Relaxed structures: CuInTe2

In CuInTe2, every Cu atom was replaced by Ag or Au. Each began in the structure of CuInTe2, and the atoms and the lattice relaxed within its symmetry.

CuInTe2 (R3m), relaxed in PBEsol+D3(BJ) (VASP):
{"group": "R3m", "cell": {"a": 4.298, "c": 21.293}, "sites": [["Cu", "3a", 0, 0, 0.9981], ["In", "3a", 0, 0, 0.5171], ["Te", "3a", 0, 0, 0.12], ["Te", "3a", 0, 0, 0.6445]]}

AgInTe2 (R3m), relaxed in PBEsol+D3(BJ) (VASP):
{"group": "R3m", "cell": {"a": 4.518, "c": 21.603}, "sites": [["Ag", "3a", 0, 0, 0.9973], ["In", "3a", 0, 0, 0.5155], ["Te", "3a", 0, 0, 0.1265], ["Te", "3a", 0, 0, 0.6406]]}

AuInTe2 (R3m), relaxed in PBEsol+D3(BJ) (VASP):
{"group": "R3m", "cell": {"a": 4.502, "c": 21.56}, "sites": [["Au", "3a", 0, 0, 0.0056], ["In", "3a", 0, 0, 0.4842], ["Te", "3a", 0, 0, 0.3569], ["Te", "3a", 0, 0, 0.8735]]}
